Crystal record: Hf2Ti2NbN5 (R-3m)

The starting structure is that of HfN (Fm-3m), with 2/5 of the Hf replaced by Ti and 1/5 of the Hf replaced by Nb in one ordered arrangement.

How was it computed?
r2SCAN: meta-GGA DFT (our DFT code), gave the structure
HSE06: hybrid DFT (our DFT code), relaxed for itself
PBEsol: plane-wave DFT (our DFT code), relaxed for itself

Computing times, on virtual CPUs of a shared AMD EPYC server
Method | k-points | One run
r2SCAN (our DFT code) | 12×12×12 | 1.9 min on 1 CPU
r2SCAN (VASP) | 12×12×12 | not given
PBEsol (our DFT code) | 12×12×12 | 81 s on 1 CPU
r2SCAN+SOC (our DFT code) | 12×12×12 | 2.2 min on 4 CPUs
HSE06 (our DFT code) | 11×11×11 | 43 s on 16 CPUs
HISS (our DFT code) | 11×11×11 | 44 s on 16 CPUs
One run is the wall time to compute the 10-atom cell from scratch, at fixed geometry with those k-points, plus any analysis of its bands, orbitals and charges, which differs between methods.

HSE06 tends to make a metal's bands too wide and its moments too large, so a GGA is often nearer to measurement. The density of states is a broadened average over interpolated bands, and can be 20% or more from the value at the Fermi level itself.

Where are the atoms?
{"space_group": "R-3m (No. 166, hexagonal axes)", "abc_angstrom": [3.116, 3.116, 37.961], "angles": [90, 90, 120], "sites": [["N", "6c", 0, 0, 0.397], ["N", "6c", 0, 0, 0.2023], ["N", "3a", 0, 0, 0], ["Ti", "6c", 0, 0, 0.3033], ["Nb", "3b", 0, 0, 0.5], ["Hf", "6c", 0, 0, 0.0979]]}

What does the calculation predict?
Property | Method and value
Formation energy (eV/atom) | r2SCAN gives −1.749, HSE06 gives −1.636, PBEsol gives −1.740
Volume per atom (Å³) | r2SCAN gives 10.64, HSE06 gives 10.50, PBEsol gives 10.42
Bulk modulus (GPa) | PBEsol gives 289
Density of states at E_F (states/eV per atom) | r2SCAN gives 0.34, HSE06 gives 0.27, PBEsol gives 0.35
Shear modulus (GPa) | PBEsol gives 170
Debye temperature from elasticity (K) | PBEsol gives 631

It has no band gap in r2SCAN, and the states at the Fermi level are mainly Ti d and Nb d. It has none in HSE06 or HISS either.

What is known of its stability?
At 0 K, PBEsol finds no imaginary vibration at the zone centre, though the machine-learned potential PET-MAD-S 1.6 finds it unstable, with imaginary vibration in a supercell of 40 atoms (down to 221i cm⁻¹).